Relaxed structures: LiVSe2

Films of LiVSe2 with (11-20) faces were cut to different thicknesses. Each has the bulk's composition, and bare surfaces. Indices refer to the conventional cell of the ordered crystal (R3m). The in-plane lattice was held at the bulk's, and all atoms relaxed.

The (11-20) surface of LiVSe2 (R3m), 6.7 Å film, relaxed in HSE06:
16
Lattice="6.9839 -0.0007 0 -1.6307 5.6142 0 0 0 18.0437" pbc="T T F"
Se 5.06 0.665 6.265
Se 0.315 5.207 6.266
Li -0.81 2.939 6.521
Li 0.011 0.132 7.771
V 3.156 1.196 7.777
V 2.219 4.675 7.776
Se 1.201 2.535 8.431
Se 4.175 3.337 8.431
Se 4.99 0.53 9.613
Se 0.385 5.342 9.612
V 3.035 1.868 10.268
Li -0.805 2.939 10.272
V 2.341 4.003 10.266
Li 0.005 0.132 11.523
Se 1.13 2.4 11.778
Se 4.245 3.472 11.778

The (11-20) surface of LiVSe2 (R3m), 6.7 Å film, relaxed in PBEsol:
16
Lattice="6.9597 0 0 -1.6245 5.5928 0 0 0 18.0437" pbc="T T F"
Se 5.067 0.653 6.251
Se 0.289 5.198 6.251
Li -0.805 2.927 6.559
V 3.142 1.197 7.714
V 2.215 4.653 7.714
Li 0.011 0.13 7.831
Se 1.211 2.532 8.444
Se 4.145 3.319 8.445
Se 4.957 0.523 9.599
Se 0.399 5.328 9.599
Li -0.801 2.927 10.213
V 3.027 1.857 10.33
V 2.329 3.994 10.329
Li 0.007 0.13 11.484
Se 1.101 2.401 11.793
Se 4.255 3.45 11.793

The (11-20) surface of LiVSe2 (R3m), 6.7 Å film, relaxed in r2SCAN:
16
Lattice="6.9841 -0.0272 0 -1.652 5.6875 0 0 0 18.0437" pbc="T T F"
Se 5.083 0.652 6.255
Se 0.27 5.271 6.255
Li -0.817 2.975 6.525
V 3.154 1.195 7.744
V 2.198 4.728 7.744
Li 0.01 0.131 7.812
Se 1.191 2.558 8.409
Se 4.16 3.365 8.409
Se 4.986 0.521 9.635
Se 0.365 5.402 9.635
Li -0.816 2.975 10.231
V 3.024 1.884 10.3
V 2.328 4.039 10.3
Li 0.009 0.132 11.519
Se 1.096 2.428 11.789
Se 4.257 3.496 11.788

The (11-20) surface of LiVSe2 (R3m), 10.1 Å film, relaxed in HSE06:
24
Lattice="6.9839 -0.0007 0 -1.6307 5.6142 0 0 0 21.4061" pbc="T T F"
Se -0.325 5.573 5.837
Se 4.773 0.161 6.358
Li -0.435 3.087 6.399
V 2.778 0.863 7.35
Li 6.889 0.016 7.886
Se 4.275 3.036 7.912
Se 1.277 2.618 8.329
V 2.52 4.771 8.377
Li -0.817 2.965 9.647
Se 0.53 5.397 9.685
Se 5.315 0.56 9.935
V 3.194 1.981 9.945
Se 4.499 3.367 11.472
V 2.379 4.788 11.461
Se 1.346 2.59 11.721
Li -0.002 0.158 11.759
V 3.335 1.964 13.029
Se 0.462 5.426 13.078
Se 5.09 0.229 13.494
Li 6.074 2.823 13.52
V 1.962 3.67 14.056
Li 0.38 0.28 15.007
Se 3.958 2.968 15.049
Se 0.49 2.765 15.569

The (11-20) surface of LiVSe2 (R3m), 10.1 Å film, relaxed in PBEsol:
24
Lattice="6.9597 0 0 -1.6245 5.5928 0 0 0 21.4061" pbc="T T F"
Se -0.293 5.436 5.896
Se 4.836 0.273 6.404
Li -0.546 2.85 6.38
V 2.761 0.876 7.355
Se 4.242 3.047 7.935
Li 5.277 5.586 7.96
Se 1.27 2.625 8.331
V 2.522 4.778 8.403
Li -0.799 2.998 9.676
Se 0.513 5.401 9.694
Se 5.295 0.62 9.953
V 3.17 2.016 9.951
Se 4.483 3.416 11.453
V 2.358 4.813 11.455
Li 0.014 0.201 11.73
Se 1.325 2.605 11.713
V 3.334 1.982 13.003
Se 0.457 5.422 13.075
Li 6.089 2.79 13.446
Se 5.054 0.251 13.471
V 1.949 3.672 14.051
Li 0.266 0.054 15.026
Se 4.024 3.069 15.002
Se 0.519 2.64 15.51

The (11-20) surface of LiVSe2 (R3m), 10.1 Å film, relaxed in r2SCAN:
24
Lattice="6.9841 -0.0272 0 -1.652 5.6875 0 0 0 21.4061" pbc="T T F"
Se -0.312 5.57 5.827
Se 4.827 0.21 6.344
Li -0.55 3.031 6.347
V 2.783 0.879 7.312
Li 6.914 -0.017 7.894
Se 4.271 3.092 7.922
Se 1.253 2.645 8.271
V 2.497 4.827 8.356
Li -0.796 3.009 9.669
Se 0.489 5.469 9.669
Se 5.307 0.564 9.933
V 3.175 2.008 9.932
Se 4.481 3.408 11.473
V 2.349 4.852 11.474
Li 0.03 0.165 11.737
Se 1.315 2.625 11.737
V 3.323 1.984 13.051
Se 0.426 5.489 13.135
Se 5.097 0.248 13.485
Li 6.088 2.827 13.512
V 1.957 3.722 14.094
Li 0.276 0.187 15.059
Se 4.001 3.054 15.062
Se 0.514 2.726 15.579

The (11-20) surface of LiVSe2 (R3m), 13.4 Å film, relaxed in HSE06:
32
Lattice="6.9839 -0.0007 0 -1.6307 5.6142 0 0 0 24.7685" pbc="T T F"
Se -0.356 5.515 5.837
Se 4.746 0.152 6.356
Li -0.526 3.026 6.383
V 2.74 0.848 7.332
Se 4.239 3.026 7.927
Li 5.229 5.589 7.891
Se 1.229 2.6 8.277
V 2.473 4.748 8.369
Li -0.842 2.918 9.732
Se 0.474 5.352 9.665
Se 5.265 0.53 9.926
V 3.143 1.943 9.913
Se 4.34 3.342 11.544
V 2.319 4.797 11.499
Li 0.155 0.104 11.618
Se 1.379 2.495 11.577
Se 5.155 0.535 13.225
Li -0.66 2.911 13.15
Se 0.564 5.302 13.192
V 3.134 1.99 13.269
Se 4.449 3.337 14.843
V 2.328 4.75 14.856
Li -0.027 0.111 15.037
Se 1.289 2.545 15.103
V 3.288 1.941 16.399
Se 0.414 5.407 16.492
Se 5.054 0.219 16.842
Li 6.045 2.782 16.878
V 1.925 3.655 17.437
Li 0.289 0.218 18.385
Se 3.93 2.959 18.412
Se 0.46 2.708 18.932

The (11-20) surface of LiVSe2 (R3m), 13.4 Å film, relaxed in PBEsol:
32
Lattice="6.9597 0 0 -1.6245 5.5928 0 0 0 24.7685" pbc="T T F"
Se -0.315 5.369 5.906
Se 4.815 0.253 6.399
Li -0.628 2.782 6.371
V 2.736 0.851 7.338
Se 4.217 3.034 7.961
Li 5.245 5.545 7.966
Se 1.226 2.596 8.282
V 2.47 4.748 8.392
Se 0.472 5.344 9.699
Li -0.826 2.936 9.773
V 3.13 1.964 9.923
Se 5.246 0.57 9.955
V 2.289 4.816 11.502
Li 0.151 0.128 11.621
Se 1.346 2.508 11.57
Se 4.313 3.369 11.55
Li -0.661 2.924 13.148
Se 5.125 0.572 13.218
Se 0.534 5.304 13.198
V 3.101 2.019 13.266
Se 4.434 3.366 14.813
V 2.317 4.76 14.846
Li -0.014 0.14 14.995
Se 1.284 2.548 15.069
V 3.282 1.951 16.376
Se 0.413 5.392 16.486
Se 5.03 0.238 16.808
Li 6.057 2.749 16.803
V 1.924 3.647 17.431
Se 4.003 3.05 18.37
Li -1.441 5.579 18.397
Se 0.497 2.573 18.862

The (11-20) surface of LiVSe2 (R3m), 13.4 Å film, relaxed in r2SCAN:
32
Lattice="6.9841 -0.0272 0 -1.652 5.6875 0 0 0 24.7685" pbc="T T F"
Se -0.341 5.514 5.803
Se 4.802 0.199 6.312
Li -0.63 2.971 6.31
V 2.751 0.858 7.266
Se 4.244 3.086 7.922
Li 5.229 5.633 7.871
Se 1.21 2.622 8.193
V 2.448 4.804 8.318
Se 0.445 5.419 9.644
Li -0.819 2.956 9.726
Se 5.251 0.526 9.908
V 3.128 1.969 9.879
Se 4.326 3.376 11.533
V 2.288 4.848 11.495
Li 0.156 0.11 11.596
Se 1.343 2.519 11.562
Se 5.152 0.532 13.236
Li -0.67 2.954 13.173
Se 0.517 5.363 13.207
V 3.114 2.005 13.274
Se 4.425 3.37 14.86
V 2.302 4.813 14.889
Li 0.007 0.112 15.042
Se 1.271 2.575 15.125
V 3.274 1.96 16.451
Se 0.384 5.466 16.576
Se 5.07 0.243 16.847
Li 6.055 2.789 16.897
V 1.925 3.701 17.503
Li 0.196 0.127 18.459
Se 3.976 3.043 18.457
Se 0.485 2.67 18.965

The (11-20) surface of LiVSe2 (R3m), 16.8 Å film, relaxed in HSE06:
40
Lattice="6.9839 -0.0007 0 -1.6307 5.6142 0 0 0 28.131" pbc="T T F"
Se -0.377 5.51 5.824
Se 4.723 0.134 6.348
Li -0.543 3.021 6.371
V 2.719 0.831 7.324
Se 4.217 3.01 7.917
Li 5.206 5.583 7.878
Se 1.206 2.584 8.264
V 2.449 4.732 8.359
Li 6.112 2.901 9.716
Se 0.457 5.341 9.663
Se 5.239 0.508 9.923
V 3.123 1.938 9.911
Se 1.35 2.472 11.543
Se 4.327 3.331 11.541
V 2.296 4.761 11.495
Li 0.128 0.086 11.615
Se 5.112 0.501 13.222
V 3.101 1.958 13.213
Li -0.725 2.861 13.234
Se 0.532 5.264 13.196
Li 0.091 0.054 14.897
Se 1.347 2.457 14.935
Se 4.297 3.308 14.909
V 2.286 4.765 14.918
Li -0.688 2.893 16.516
Se 5.142 0.524 16.59
V 3.112 1.954 16.636
Se 0.535 5.279 16.588
Se 4.424 3.315 18.208
V 2.308 4.746 18.22
Li 6.928 0.094 18.415
Se 1.272 2.534 18.468
V 3.265 1.925 19.772
Se 0.39 5.392 19.867
Se 5.033 0.203 20.214
Li 6.021 2.776 20.253
V 1.904 3.638 20.807
Li 0.273 0.214 21.76
Se 3.907 2.941 21.783
Se 0.438 2.703 22.307

The (11-20) surface of LiVSe2 (R3m), 16.8 Å film, relaxed in PBEsol:
40
Lattice="6.9597 0 0 -1.6245 5.5928 0 0 0 28.131" pbc="T T F"
Se -0.332 5.351 5.901
Se 4.798 0.23 6.4
Li -0.648 2.763 6.368
V 2.717 0.829 7.337
Se 4.201 3.012 7.96
Li 5.228 5.524 7.965
Se 1.209 2.576 8.277
V 2.455 4.726 8.392
Se 0.454 5.327 9.695
Li -0.847 2.917 9.77
V 3.114 1.948 9.927
Se 5.227 0.546 9.96
Se 1.315 2.484 11.546
V 2.267 4.779 11.499
Li 0.129 0.109 11.626
Se 4.305 3.355 11.557
Se 5.085 0.526 13.227
V 3.075 1.977 13.216
Li -0.734 2.873 13.234
Se 0.508 5.263 13.205
Li 0.078 0.076 14.897
Se 1.321 2.466 14.926
Se 4.273 3.323 14.904
V 2.263 4.774 14.915
Li -0.683 2.906 16.505
Se 5.117 0.559 16.574
V 3.079 1.983 16.632
Se 0.502 5.28 16.585
Se 4.415 3.343 18.171
V 2.302 4.745 18.204
Li -0.035 0.12 18.361
Se 1.266 2.531 18.436
V 3.267 1.93 19.739
Se 0.397 5.372 19.854
Se 5.013 0.216 20.171
Li 6.04 2.728 20.166
V 1.905 3.625 20.794
Se 3.986 3.026 21.731
Li -1.461 5.56 21.763
Se 0.48 2.554 22.23

The (11-20) surface of LiVSe2 (R3m), 16.8 Å film, relaxed in r2SCAN:
40
Lattice="6.9841 -0.0272 0 -1.652 5.6875 0 0 0 28.131" pbc="T T F"
Se -0.344 5.483 5.78
Se 4.797 0.199 6.29
Li -0.672 2.916 6.275
V 2.737 0.846 7.238
Li 5.219 5.609 7.847
Se 4.222 3.073 7.897
Se 1.19 2.608 8.158
V 2.43 4.791 8.289
Se 0.429 5.407 9.617
Li -0.839 2.941 9.695
Se 5.229 0.511 9.885
V 3.109 1.961 9.857
Se 1.312 2.501 11.507
Se 4.313 3.368 11.514
V 2.263 4.821 11.464
Li 0.126 0.096 11.575
Se 5.105 0.5 13.216
V 3.078 1.978 13.204
Li -0.736 2.91 13.22
Se 0.487 5.329 13.186
Li 0.09 0.066 14.911
Se 1.313 2.485 14.945
Se 4.279 3.344 14.915
V 2.252 4.822 14.927
Se 5.139 0.524 16.617
Li -0.7 2.94 16.556
Se 0.486 5.345 16.624
V 3.089 1.977 16.667
Se 4.403 3.354 18.246
V 2.283 4.805 18.274
Li -0.013 0.097 18.436
Se 1.255 2.564 18.514
V 3.256 1.948 19.842
Se 0.364 5.452 19.973
Se 5.048 0.23 20.234
Li 6.045 2.765 20.284
V 1.911 3.69 20.893
Se 3.971 3.043 21.841
Li 0.154 0.073 21.856
Se 0.482 2.639 22.351
